Relaxed structures: Li2TlGaTe4

A uniaxial stress strained Li2TlGaTe4 along [001]. Positive strain is tensile. The atoms and the rest of the lattice relaxed, so that the only stress is the imposed one.

Li2TlGaTe4 (I-4), relaxed in PBEsol+D3(BJ) (GPAW):
{"group": "I-4", "cell": {"a": 6.249, "c": 12.205}, "sites": [["Ga", "2c", 0, 0.5, 0.25], ["Li", "2a", 0, 0, 0], ["Li", "2d", 0, 0.5, 0.75], ["Te", "8g", 0.2326, 0.2433, 0.132], ["Tl", "2b", 0, 0, 0.5]]}

Li2TlGaTe4 (I-4), relaxed in PBEsol+D3 (SIESTA):
{"group": "I-4", "cell": {"a": 6.27, "c": 12.386}, "sites": [["Ga", "2c", 0, 0.5, 0.25], ["Li", "2a", 0, 0, 0], ["Li", "2d", 0, 0.5, 0.75], ["Te", "8g", 0.2313, 0.2413, 0.1323], ["Tl", "2b", 0, 0, 0.5]]}

Li2TlGaTe4 (I-4), -2% uniaxial strain along [001], relaxed in r2SCAN (our DFT code):
{"group": "I-4", "cell": {"a": 6.495, "c": 12.191}, "sites": [["Ga", "2c", 0, 0.5, 0.25], ["Li", "2a", 0, 0, 0], ["Li", "2d", 0, 0.5, 0.75], ["Te", "8g", 0.231, 0.2522, 0.1324], ["Tl", "2b", 0, 0, 0.5]]}

Li2TlGaTe4 (I-4), -2% uniaxial strain along [001], relaxed in PBEsol (our DFT code):
{"group": "I-4", "cell": {"a": 6.419, "c": 12.121}, "sites": [["Ga", "2c", 0, 0.5, 0.25], ["Li", "2a", 0, 0, 0], ["Li", "2d", 0, 0.5, 0.75], ["Te", "8g", 0.2315, 0.2486, 0.1325], ["Tl", "2b", 0, 0, 0.5]]}

Li2TlGaTe4 (I-4), -2% uniaxial strain along [001], relaxed in PBEsol+D3(BJ) (GPAW):
{"group": "I-4", "cell": {"a": 6.305, "c": 11.959}, "sites": [["Ga", "2c", 0, 0.5, 0.25], ["Li", "2a", 0, 0, 0], ["Li", "2d", 0, 0.5, 0.75], ["Te", "8g", 0.2327, 0.2442, 0.132], ["Tl", "2b", 0, 0, 0.5]]}

Li2TlGaTe4 (I-4), -2% uniaxial strain along [001], relaxed in PBEsol+D3 (SIESTA):
{"group": "I-4", "cell": {"a": 6.326, "c": 12.139}, "sites": [["Ga", "2c", 0, 0.5, 0.25], ["Li", "2a", 0, 0, 0], ["Li", "2d", 0, 0.5, 0.75], ["Te", "8g", 0.2315, 0.2421, 0.1323], ["Tl", "2b", 0, 0, 0.5]]}

Li2TlGaTe4 (I-4), -1% uniaxial strain along [001], relaxed in r2SCAN (our DFT code):
{"group": "I-4", "cell": {"a": 6.468, "c": 12.316}, "sites": [["Ga", "2c", 0, 0.5, 0.25], ["Li", "2a", 0, 0, 0], ["Li", "2d", 0, 0.5, 0.75], ["Te", "8g", 0.2311, 0.2518, 0.1324], ["Tl", "2b", 0, 0, 0.5]]}

Li2TlGaTe4 (I-4), -1% uniaxial strain along [001], relaxed in PBEsol (our DFT code):
{"group": "I-4", "cell": {"a": 6.392, "c": 12.244}, "sites": [["Ga", "2c", 0, 0.5, 0.25], ["Li", "2a", 0, 0, 0], ["Li", "2d", 0, 0.5, 0.75], ["Te", "8g", 0.2315, 0.2481, 0.1325], ["Tl", "2b", 0, 0, 0.5]]}

Li2TlGaTe4 (I-4), -1% uniaxial strain along [001], relaxed in PBEsol+D3(BJ) (GPAW):
{"group": "I-4", "cell": {"a": 6.277, "c": 12.081}, "sites": [["Ga", "2c", 0, 0.5, 0.25], ["Li", "2a", 0, 0, 0], ["Li", "2d", 0, 0.5, 0.75], ["Te", "8g", 0.2327, 0.2438, 0.132], ["Tl", "2b", 0, 0, 0.5]]}

Li2TlGaTe4 (I-4), -1% uniaxial strain along [001], relaxed in PBEsol+D3 (SIESTA):
{"group": "I-4", "cell": {"a": 6.296, "c": 12.263}, "sites": [["Ga", "2c", 0, 0.5, 0.25], ["Li", "2a", 0, 0, 0], ["Li", "2d", 0, 0.5, 0.75], ["Te", "8g", 0.2313, 0.2416, 0.1323], ["Tl", "2b", 0, 0, 0.5]]}

Li2TlGaTe4 (I-4), +1% uniaxial strain along [001], relaxed in r2SCAN (our DFT code):
{"group": "I-4", "cell": {"a": 6.414, "c": 12.564}, "sites": [["Ga", "2c", 0, 0.5, 0.25], ["Li", "2a", 0, 0, 0], ["Li", "2d", 0, 0.5, 0.75], ["Te", "8g", 0.2311, 0.2511, 0.1325], ["Tl", "2b", 0, 0, 0.5]]}

Li2TlGaTe4 (I-4), +1% uniaxial strain along [001], relaxed in PBEsol (our DFT code):
{"group": "I-4", "cell": {"a": 6.338, "c": 12.492}, "sites": [["Ga", "2c", 0, 0.5, 0.25], ["Li", "2a", 0, 0, 0], ["Li", "2d", 0, 0.5, 0.75], ["Te", "8g", 0.2315, 0.2473, 0.1325], ["Tl", "2b", 0, 0, 0.5]]}

Li2TlGaTe4 (I-4), +1% uniaxial strain along [001], relaxed in PBEsol+D3(BJ) (GPAW):
{"group": "I-4", "cell": {"a": 6.222, "c": 12.325}, "sites": [["Ga", "2c", 0, 0.5, 0.25], ["Li", "2a", 0, 0, 0], ["Li", "2d", 0, 0.5, 0.75], ["Te", "8g", 0.2326, 0.2429, 0.132], ["Tl", "2b", 0, 0, 0.5]]}

Li2TlGaTe4 (I-4), +1% uniaxial strain along [001], relaxed in PBEsol+D3 (SIESTA):
{"group": "I-4", "cell": {"a": 6.242, "c": 12.511}, "sites": [["Ga", "2c", 0, 0.5, 0.25], ["Li", "2a", 0, 0, 0], ["Li", "2d", 0, 0.5, 0.75], ["Te", "8g", 0.2313, 0.2407, 0.1323], ["Tl", "2b", 0, 0, 0.5]]}

Li2TlGaTe4 (I-4), +2% uniaxial strain along [001], relaxed in r2SCAN (our DFT code):
{"group": "I-4", "cell": {"a": 6.389, "c": 12.689}, "sites": [["Ga", "2c", 0, 0.5, 0.25], ["Li", "2a", 0, 0, 0], ["Li", "2d", 0, 0.5, 0.75], ["Te", "8g", 0.2311, 0.2507, 0.1325], ["Tl", "2b", 0, 0, 0.5]]}

Li2TlGaTe4 (I-4), +2% uniaxial strain along [001], relaxed in PBEsol (our DFT code):
{"group": "I-4", "cell": {"a": 6.312, "c": 12.615}, "sites": [["Ga", "2c", 0, 0.5, 0.25], ["Li", "2a", 0, 0, 0], ["Li", "2d", 0, 0.5, 0.75], ["Te", "8g", 0.2315, 0.2469, 0.1325], ["Tl", "2b", 0, 0, 0.5]]}

Li2TlGaTe4 (I-4), +2% uniaxial strain along [001], relaxed in PBEsol+D3(BJ) (GPAW):
{"group": "I-4", "cell": {"a": 6.196, "c": 12.447}, "sites": [["Ga", "2c", 0, 0.5, 0.25], ["Li", "2a", 0, 0, 0], ["Li", "2d", 0, 0.5, 0.75], ["Te", "8g", 0.2326, 0.2425, 0.132], ["Tl", "2b", 0, 0, 0.5]]}

Li2TlGaTe4 (I-4), +2% uniaxial strain along [001], relaxed in PBEsol+D3 (SIESTA):
{"group": "I-4", "cell": {"a": 6.215, "c": 12.635}, "sites": [["Ga", "2c", 0, 0.5, 0.25], ["Li", "2a", 0, 0, 0], ["Li", "2d", 0, 0.5, 0.75], ["Te", "8g", 0.2314, 0.2403, 0.1323], ["Tl", "2b", 0, 0, 0.5]]}

Li2TlGaTe4 (I-4), +2% uniaxial strain along [001], other dimensions held, relaxed in r2SCAN (our DFT code):
{"group": "I-4", "cell": {"a": 6.441, "c": 12.689}, "sites": [["Ga", "2c", 0, 0.5, 0.25], ["Li", "2a", 0, 0, 0], ["Li", "2d", 0, 0.5, 0.75], ["Te", "8g", 0.2311, 0.2528, 0.1325], ["Tl", "2b", 0, 0, 0.5]]}

Li2TlGaTe4 (I-4), +2% uniaxial strain along [001], other dimensions held, relaxed in PBEsol (our DFT code):
{"group": "I-4", "cell": {"a": 6.365, "c": 12.615}, "sites": [["Ga", "2c", 0, 0.5, 0.25], ["Li", "2a", 0, 0, 0], ["Li", "2d", 0, 0.5, 0.75], ["Te", "8g", 0.2315, 0.2491, 0.1325], ["Tl", "2b", 0, 0, 0.5]]}

Li2TlGaTe4 (I-4), +2% uniaxial strain along [001], other dimensions held, relaxed in PBEsol+D3(BJ) (GPAW):
{"group": "I-4", "cell": {"a": 6.249, "c": 12.447}, "sites": [["Ga", "2c", 0, 0.5, 0.25], ["Li", "2a", 0, 0, 0], ["Li", "2d", 0, 0.5, 0.75], ["Te", "8g", 0.2326, 0.2447, 0.132], ["Tl", "2b", 0, 0, 0.5]]}

Li2TlGaTe4 (I-4), +2% uniaxial strain along [001], other dimensions held, relaxed in PBEsol+D3 (SIESTA):
{"group": "I-4", "cell": {"a": 6.27, "c": 12.635}, "sites": [["Ga", "2c", 0, 0.5, 0.25], ["Li", "2a", 0, 0, 0], ["Li", "2d", 0, 0.5, 0.75], ["Te", "8g", 0.2314, 0.2426, 0.1323], ["Tl", "2b", 0, 0, 0.5]]}
